Relaxed structures: Sr2HfRuO6

In Sr2HfRuO6, every Sr atom was replaced by Ca, Sn or Pb. Each began in the structure of Sr2HfRuO6, and the atoms and the lattice relaxed within its symmetry.

Ca2HfRuO6 (C2/m), held on the lattice of Sr2HfRuO6, spin-polarized, relaxed in PBEsol (VASP):
{"group": "C2/m", "cell": {"a": 9.748, "b": 5.626, "c": 5.672, "beta": 125.42}, "sites": [["Ca", "4i", 0.2483, 0.5, 0.7283], ["Hf", "2b", 0, 0.5, 0], ["O", "4i", 0.245, 0, 0.8381], ["O", "8j", 0.0523, 0.2463, 0.3068], ["Ru", "2c", 0, 0, 0.5]]}
